Ag2NiF5 (C2/c)

The starting structure is that of Li2MnF5 (C2/c), with Mn replaced by Ni, and Li replaced by Ag.

VASP relaxed the atoms and the lattice in PBE+U, with PBE PAW potentials (F, Ni_pv, Ag), a 520 eV cutoff, Gaussian smearing of 0.05 eV, U = 6.2 eV on Ni d and 5×5×3 k-points along the computed cell's own vectors. r2SCAN was run once at that geometry, with no U, from the same starting spins. The spins are collinear and spin–orbit coupling is left out, so no moment has an orbital part. An atom's moment is the part within a sphere round it, so the atoms' moments needn't add up to the cell's. In a test, such moments on V to Ni lay typically 0.2 to 0.4 μB from measured ordered moments. In a test, a search of spin orders like the one below ended with antiparallel spins for three in four known antiferromagnets, and with parallel ones for seven in eight ferromagnets.

Computing times, on virtual CPUs of a shared server
Method | k-points | Work | Runs | Total CPU time
PBE+U (VASP) | 5×5×3 | 1 cell of 16 atoms, relaxed | 16 | 14 h
r2SCAN (VASP) | 5×5×3 | 1 cell of 16 atoms, fixed geometry | 1 | 3.1 h
A total includes any relaxation, mostly from another method's geometry, and further runs for band edges, spin states, other properties or references, whose cells and meshes can differ.

A machine-learned potential finds that the relaxed structure, once disturbed, distorts and gains about 7 meV per atom or more. In a metal, r2SCAN tends to overstate moments. The PBE+U formation energy is against the pure elements, each relaxed by the same method but with no U on Ni. It includes the fitted corrections of Wang et al. (2021) that the Materials Project uses: −0.462 eV for each F and −2.541 eV for each Ni. In a test on known compounds, such values lay typically 0.05 eV per atom from measured enthalpies, and over 0.18 in one case of ten. It doesn't show whether the crystal is stable against other compounds.

The crystal is monoclinic (C2/c). Its 16-atom cell in JSON:
{"lattice_angstrom": [[5.6436, -2.7373, 0.2483], [5.6436, 2.7373, 0.2483], [-2.8236, 0.0, 6.9796]], "species": ["F", "F", "F", "F", "F", "F", "F", "F", "F", "F", "Ni", "Ni", "Ag", "Ag", "Ag", "Ag"], "fractional": [[0.9157, 0.0843, 0.75], [0.0843, 0.9157, 0.25], [0.4009, 0.8646, 0.0463], [0.1354, 0.5991, 0.4537], [0.5991, 0.1354, 0.9537], [0.8646, 0.4009, 0.5463], [0.8908, 0.3951, 0.0891], [0.6049, 0.1092, 0.4109], [0.1092, 0.6049, 0.9109], [0.3951, 0.8908, 0.5891], [0.0, 0.0, 0.5], [0.0, 0.0, 0.0], [0.6287, 0.6678, 0.3213], [0.6678, 0.6287, 0.8213], [0.3713, 0.3322, 0.6787], [0.3322, 0.3713, 0.1787]]}

Spin moments in μB, in the same order of atoms:
PBE+U: 0.00 0.00 −0.03 0.02 −0.03 0.02 −0.02 0.02 −0.02 0.02 1.83 −1.83 0.00 0.00 0.00 0.00
r2SCAN: 0.00 0.00 −0.06 0.06 −0.06 0.06 −0.05 0.05 −0.05 0.05 1.83 −1.83 0.02 −0.02 0.02 −0.02

Net spin moment of the 16-atom cell: PBE+U gives 0.00 μB, r2SCAN gives 0.00 μB
Formation energy: PBE+U gives −1.712 eV/atom
Volume: PBE+U gives 13.72 Å³ per atom

In PBE+U the state given has antiparallel spins that cancel, and no gap or one of under 0.1 eV. Its spins started with sizes of 1 μB on Ni. The crystal was first relaxed from a start with parallel spins, and one other pattern of signs was then tried at that geometry. That lay 11 meV per atom of Ni below the first state, so it was relaxed in its turn and is the one given. The first had parallel spins, with a net moment of 3.96 μB for this cell. An order that wasn't tried may lie lower. The relaxation kept the symmetry of the atoms and their starting spins. Any distortions of under 0.02 Å were then averaged out.